Relaxed structures: Tl2CdSnTe4

A uniaxial stress strained Tl2CdSnTe4 along [110]. Positive strain is tensile. The atoms and the rest of the lattice relaxed, so that the only stress is the imposed one.

Tl2CdSnTe4 (I-42m), -1.5% uniaxial strain along [110], relaxed in PBE (VASP):
{"group": "Fmm2", "cell": {"a": 12.106, "b": 12.346, "c": 7.33}, "sites": [["Cd", "4a", 0, 0, 0.4994], ["Sn", "4a", 0, 0, 0.999], ["Te", "8c", 0, 0.1783, 0.7593], ["Te", "8d", 0.1811, 0, 0.2394], ["Tl", "8b", 0.25, 0.25, 0.0022]]}

Tl2CdSnTe4 (I-42m), -0.75% uniaxial strain along [110], relaxed in PBE (VASP):
{"group": "Fmm2", "cell": {"a": 12.198, "b": 12.317, "c": 7.32}, "sites": [["Cd", "4a", 0, 0, 0.4997], ["Sn", "4a", 0, 0, 0.9995], ["Te", "8c", 0, 0.1787, 0.7596], ["Te", "8d", 0.1801, 0, 0.2397], ["Tl", "8b", 0.25, 0.25, 0.0011]]}

Tl2CdSnTe4 (I-42m), +0.75% uniaxial strain along [110], relaxed in PBE (VASP):
{"group": "Fmm2", "cell": {"a": 12.264, "b": 12.382, "c": 7.301}, "sites": [["Cd", "4a", 0, 0, 0.4997], ["Sn", "4a", 0, 0, 0.9995], ["Te", "8c", 0, 0.1781, 0.7597], ["Te", "8d", 0.1795, 0, 0.2397], ["Tl", "8b", 0.25, 0.25, 0.001]]}

Tl2CdSnTe4 (I-42m), +1.5% uniaxial strain along [110], relaxed in PBE (VASP):
{"group": "Fmm2", "cell": {"a": 12.237, "b": 12.474, "c": 7.293}, "sites": [["Cd", "4a", 0, 0, 0.4994], ["Sn", "4a", 0, 0, 0.9991], ["Te", "8c", 0, 0.1771, 0.7594], ["Te", "8d", 0.1799, 0, 0.2394], ["Tl", "8b", 0.25, 0.25, 0.0019]]}

Tl2CdSnTe4 (I-42m), +1.5% uniaxial strain along [110], other dimensions held, relaxed in PBE (VASP):
{"group": "Fmm2", "cell": {"a": 12.29, "b": 12.474, "c": 7.31}, "sites": [["Cd", "4a", 0, 0, 0.4996], ["Sn", "4a", 0, 0, 0.9993], ["Te", "8c", 0, 0.1769, 0.7597], ["Te", "8d", 0.179, 0, 0.2394], ["Tl", "8b", 0.25, 0.25, 0.0015]]}
